Relaxed structures: Al4NAs3

One point defect at a time was put into Al4NAs3: Al vacancy (next to 4 As); As vacancy (site 1 of 2); As vacancy (site 2 of 2). The perfect cell has 48 atoms. Its lattice was held, and the atoms relaxed.

A neutral Al vacancy (next to 4 As) in Al4NAs3 (C2), 48-atom cell, relaxed in PBEsol:
{"group": "C2", "cell": {"a": 16.872, "b": 10.639, "c": 10.71, "beta": 107.81}, "sites": [["Al", "2a", 0, 0.1167, 0], ["Al", "2a", 0, 0.5805, 0], ["Al", "2b", 0, 0.6179, 0.5], ["Al", "4c", 0.011, 0.8323, 0.2885], ["Al", "4c", 0.012, 0.3023, 0.7652], ["Al", "4c", 0.1534, 0.3154, 0.0561], ["Al", "4c", 0.1538, 0.8232, 0.5607], ["Al", "4c", 0.1628, 0.6168, 0.3311], ["Al", "4c", 0.166, 0.5777, 0.8327], ["Al", "4c", 0.1697, 0.1156, 0.8305], ["Al", "4c", 0.1707, 0.0798, 0.3449], ["Al", "4c", 0.1742, 0.8183, 0.1052], ["Al", "4c", 0.1798, 0.3081, 0.6136], ["As", "4c", 0.0774, 0.1758, 0.4517], ["As", "4c", 0.0797, 0.4521, 0.6602], ["As", "4c", 0.0805, 0.993, 0.6372], ["As", "4c", 0.0806, 0.9632, 0.1677], ["As", "4c", 0.0807, 0.7196, 0.907], ["As", "4c", 0.0836, 0.4499, 0.1739], ["As", "4c", 0.24, 0.4498, 0.4904], ["As", "4c", 0.2464, 0.9558, 0.9937], ["As", "4c", 0.2494, 0.7153, 0.7483], ["N", "4c", 0.0811, 0.7174, 0.4202], ["N", "4c", 0.0842, 0.2092, 0.9147], ["N", "4c", 0.2434, 0.7117, 0.2447]]}

A neutral As vacancy (site 1 of 2) in Al4NAs3 (C2), 48-atom cell, relaxed in PBEsol:
{"group": "C2", "cell": {"a": 16.872, "b": 10.639, "c": 10.71, "beta": 107.81}, "sites": [["Al", "4c", 0.0642, 0.0347, 0.9372], ["Al", "4c", 0.0709, 0.7381, 0.1414], ["Al", "4c", 0.0721, 0.2277, 0.6419], ["Al", "4c", 0.0814, 0.5319, 0.9182], ["Al", "4c", 0.0832, 0.0275, 0.4185], ["Al", "4c", 0.0842, 0.4935, 0.4125], ["Al", "4c", 0.0933, 0.7362, 0.696], ["Al", "4c", 0.0997, 0.224, 0.199], ["Al", "4c", 0.2319, 0.7362, 0.9758], ["Al", "4c", 0.2398, 0.229, 0.4799], ["Al", "4c", 0.2483, 0.9888, 0.7561], ["Al", "4c", 0.2492, 0.5286, 0.7483], ["As", "2b", 0, 0.6287, 0.5], ["As", "4c", 0.0011, 0.8874, 0.7581], ["As", "4c", 0.003, 0.3635, 0.759], ["As", "4c", 0.1614, 0.3619, 0.0748], ["As", "4c", 0.1621, 0.8878, 0.0802], ["As", "4c", 0.1639, 0.8686, 0.5795], ["As", "4c", 0.1649, 0.1279, 0.8415], ["As", "4c", 0.1673, 0.6271, 0.3249], ["As", "4c", 0.1682, 0.3707, 0.587], ["N", "2a", 0, 0.6292, 0], ["N", "2b", 0, 0.1244, 0.5], ["N", "4c", 0.1611, 0.6285, 0.8371], ["N", "4c", 0.1696, 0.1231, 0.3385]]}

A neutral As vacancy (site 2 of 2) in Al4NAs3 (C2), 48-atom cell, relaxed in PBEsol:
47
Lattice="-7.527 -3.8091 -5.3197 7.527 3.8091 -5.3197 7.5274 -7.6191 0" pbc="T T T"
As 2.003 -1.955 -9.417
As 5.774 -5.588 -9.172
Al 3.661 -9.237 -7.878
Al 7.907 -5.982 -7.862
Al -0.099 -5.953 -7.783
Al 3.74 -5.996 -7.784
Al 3.85 -1.604 -7.82
Al 7.486 -1.594 -7.811
Al 0.216 -1.529 -7.843
Al 4.34 1.511 -7.683
N 0.733 0.041 -6.991
As -3.627 -3.815 -6.791
As 7.527 -3.813 -6.776
N -0.127 -7.635 -6.71
N 3.401 -7.63 -6.738
As 11.322 -3.863 -6.703
As 3.722 -3.785 -6.718
As -0.074 -3.695 -6.678
N 3.94 -0.071 -6.587
N 7.555 -0.064 -6.594
Al 1.66 -7.6 -5.749
Al 2.098 -0.011 -5.725
Al 9.401 -0.032 -5.662
Al -1.949 -7.548 -5.621
Al 5.728 -0.053 -5.557
Al -5.529 -3.753 -5.369
Al 5.64 -4.021 -5.343
Al 1.84 -3.759 -5.257
Al 9.39 -3.804 -5.303
Al 4.549 -8.16 -5.21
Al 13.175 -3.723 -5.22
Al -1.921 -3.072 -5.2
As -1.869 -5.361 -4.119
As 2.347 -9.371 -4.049
As 5.534 -6.031 -4.043
As 1.825 -5.778 -4.005
As 9.333 -5.791 -4.029
As 5.563 -2.032 -3.994
As 1.644 -1.824 -3.884
As 9.377 -1.848 -3.947
As 5.713 1.913 -3.896
Al 3.743 -5.474 -2.495
Al 7.415 -5.492 -2.532
Al 3.646 -2.245 -2.49
Al -0.336 -2.27 -2.378
N 3.734 -3.86 -1.364
As -0.003 -0.001 -1.353
